Relaxed structures: Zr4MoIr3

One point defect at a time was put into Zr4MoIr3: Zr vacancy; Ir-on-Zr antisite. The perfect cell has 32 atoms. Its lattice was held, and the atoms relaxed.

Zr4MoIr3 (I4/mmm), relaxed in r2SCAN+D3(BJ)-ATM:
{"group": "I4/mmm", "cell": {"a": 4.683, "c": 12.931}, "sites": [["Ir", "2b", 0, 0, 0.5], ["Ir", "4e", 0, 0, 0.25], ["Mo", "2a", 0, 0, 0], ["Zr", "8g", 0, 0.5, 0.1251]]}

A neutral Zr vacancy in Zr4MoIr3 (I4/mmm), 32-atom cell, relaxed in r2SCAN:
31
Lattice="4.6947 4.6947 0 -4.6947 4.6947 0 0 -4.6947 12.9622" pbc="T T T"
Zr 0 2.347 1.624
Zr -2.347 4.695 1.648
Zr 2.347 4.695 1.591
Zr 0 7.042 1.624
Ir 0.025 0 3.25
Ir 2.347 2.328 3.241
Ir -2.347 2.367 3.241
Ir -0.025 4.695 3.25
Zr 0 2.347 4.895
Zr 2.347 4.695 4.868
Zr 0 7.042 4.895
Zr -2.347 4.695 5.031
Ir -0.038 0 6.485
Mo -2.347 2.331 6.492
Mo 2.347 2.364 6.492
Ir 0.038 4.695 6.485
Zr 0 -2.347 8.091
Zr -2.347 0 8.071
Zr 0 2.347 8.091
Ir -0.026 0 9.724
Ir -2.347 2.302 9.732
Ir 2.347 2.393 9.732
Ir 0.026 4.695 9.724
Zr 2.347 0 11.155
Zr 0 -2.347 11.324
Zr -2.347 0 11.31
Zr 0 2.347 11.324
Ir 2.347 -2.34 12.953
Mo 0.012 0 12.959
Mo 4.683 0 12.959
Ir 2.347 2.34 12.953

A neutral Zr vacancy in Zr4MoIr3 (I4/mmm), 32-atom cell, relaxed in PBEsol:
31
Lattice="4.6562 4.6562 0 -4.6562 4.6562 0 0 -4.6562 12.8539" pbc="T T T"
Zr 0 2.328 1.609
Zr -2.328 4.656 1.629
Zr 2.328 4.656 1.585
Zr 0 6.984 1.609
Ir 0.024 0 3.223
Ir -2.328 2.348 3.221
Ir 2.328 2.308 3.221
Ir -0.024 4.656 3.223
Zr 2.328 4.656 4.829
Zr 0 2.328 4.853
Zr 0 6.984 4.853
Zr -2.328 4.656 4.982
Ir -0.029 0 6.441
Mo -2.328 2.316 6.443
Mo 2.328 2.34 6.443
Ir 0.029 4.656 6.441
Zr 0 -2.328 8.024
Zr -2.328 0 8.009
Zr 0 2.328 8.024
Ir -0.012 0 9.635
Ir -2.328 2.302 9.64
Ir 2.328 2.354 9.64
Ir 0.012 4.656 9.635
Zr 2.328 0 11.081
Zr 0 -2.328 11.226
Zr -2.328 0 11.209
Zr 0 2.328 11.226
Ir 2.328 -2.321 12.841
Mo 0.01 0 12.848
Mo 4.646 0 12.848
Ir 2.328 2.321 12.841

A neutral Zr vacancy in Zr4MoIr3 (I4/mmm), 32-atom cell, relaxed in r2SCAN+D3(BJ)-ATM:
31
Lattice="4.6829 4.6829 0 -4.6829 4.6829 0 0 -4.6829 12.9315" pbc="T T T"
Zr 0 2.341 1.62
Zr -2.341 4.683 1.643
Zr 2.341 4.683 1.589
Zr 0 7.024 1.62
Ir 0.025 0 3.242
Ir 2.341 2.322 3.234
Ir -2.341 2.361 3.234
Ir -0.025 4.683 3.242
Zr 0 2.341 4.884
Zr 2.341 4.683 4.857
Zr 0 7.024 4.884
Zr -2.341 4.683 5.019
Ir -0.035 0 6.472
Mo -2.341 2.327 6.478
Mo 2.341 2.356 6.478
Ir 0.035 4.683 6.472
Zr 0 -2.341 8.072
Zr -2.341 0 8.053
Zr 0 2.341 8.072
Ir -0.021 0 9.698
Ir -2.341 2.301 9.706
Ir 2.341 2.382 9.706
Ir 0.021 4.683 9.698
Zr 2.341 0 11.133
Zr 0 -2.341 11.297
Zr -2.341 0 11.282
Zr 0 2.341 11.297
Ir 2.341 -2.334 12.922
Mo 0.011 0 12.927
Mo 4.672 0 12.927
Ir 2.341 2.334 12.922

A neutral Ir-on-Zr antisite in Zr4MoIr3 (I4/mmm), 32-atom cell, relaxed in r2SCAN:
32
Lattice="4.6947 4.6947 0 -4.6947 4.6947 0 0 -4.6947 12.9622" pbc="T T T"
Zr 2.347 4.695 1.539
Zr 0 2.347 1.618
Zr 0 7.042 1.618
Zr -2.347 4.695 1.684
Ir 0.031 0 3.24
Ir -0.031 4.695 3.24
Ir -2.347 2.334 3.277
Ir 2.347 2.36 3.277
Zr 2.347 4.695 4.794
Zr 0 2.347 4.883
Zr 0 7.042 4.883
Zr -2.347 4.695 5.036
Ir -0.089 0 6.473
Mo 2.347 2.305 6.54
Mo -2.347 2.39 6.54
Ir 0.089 4.695 6.473
Zr 0 -2.347 8.124
Zr -2.347 0 8.083
Ir 2.347 0 8.101
Zr 0 2.347 8.124
Ir -0.04 0 9.674
Ir -2.347 2.2 9.742
Ir 2.347 2.494 9.742
Ir 0.04 4.695 9.674
Zr 2.347 0 11.058
Zr 0 -2.347 11.326
Zr 0 2.347 11.326
Zr -2.347 0 11.407
Ir 2.347 -2.342 12.958
Mo 0.012 0 12.954
Mo 4.683 0 12.954
Ir 2.347 2.342 12.958

A neutral Ir-on-Zr antisite in Zr4MoIr3 (I4/mmm), 32-atom cell, relaxed in PBEsol:
32
Lattice="4.6562 4.6562 0 -4.6562 4.6562 0 0 -4.6562 12.8539" pbc="T T T"
Zr 2.328 4.656 1.534
Zr 0 2.328 1.604
Zr 0 6.984 1.604
Zr -2.328 4.656 1.668
Ir 0.025 0 3.218
Ir -2.328 2.324 3.247
Ir 2.328 2.332 3.247
Ir -0.025 4.656 3.218
Zr 0 2.328 4.838
Zr 2.328 4.656 4.756
Zr 0 6.984 4.838
Zr -2.328 4.656 4.986
Ir -0.074 0 6.429
Ir 0.074 4.656 6.429
Mo 2.328 2.295 6.479
Mo -2.328 2.361 6.479
Zr -2.328 0 8.011
Ir 2.328 0 8.05
Zr 0 -2.328 8.053
Zr 0 2.328 8.053
Ir -0.049 0 9.602
Ir -2.328 2.193 9.643
Ir 2.328 2.464 9.643
Ir 0.049 4.656 9.602
Zr 2.328 0 10.981
Zr 0 -2.328 11.23
Zr 0 2.328 11.23
Zr -2.328 0 11.318
Ir 2.328 -2.319 12.842
Mo 0.009 0 12.846
Mo 4.647 0 12.846
Ir 2.328 2.319 12.842

A neutral Ir-on-Zr antisite in Zr4MoIr3 (I4/mmm), 32-atom cell, relaxed in r2SCAN+D3(BJ)-ATM:
32
Lattice="4.6829 4.6829 0 -4.6829 4.6829 0 0 -4.6829 12.9315" pbc="T T T"
Zr 2.341 4.683 1.537
Zr 0 2.341 1.614
Zr 0 7.024 1.614
Zr -2.341 4.683 1.679
Ir 0.03 0 3.234
Ir -0.03 4.683 3.234
Ir -2.341 2.33 3.268
Ir 2.341 2.353 3.268
Zr 2.341 4.683 4.784
Zr 0 2.341 4.871
Zr 0 7.024 4.871
Zr -2.341 4.683 5.023
Ir -0.086 0 6.459
Mo 2.341 2.301 6.523
Mo -2.341 2.382 6.523
Ir 0.086 4.683 6.459
Zr 0 -2.341 8.104
Zr -2.341 0 8.062
Ir 2.341 0 8.087
Zr 0 2.341 8.104
Ir -0.042 0 9.652
Ir -2.341 2.197 9.715
Ir 2.341 2.486 9.715
Ir 0.042 4.683 9.652
Zr 2.341 0 11.036
Zr 0 -2.341 11.299
Zr 0 2.341 11.299
Zr -2.341 0 11.382
Ir 2.341 -2.335 12.926
Mo 0.012 0 12.923
Mo 4.671 0 12.923
Ir 2.341 2.335 12.926
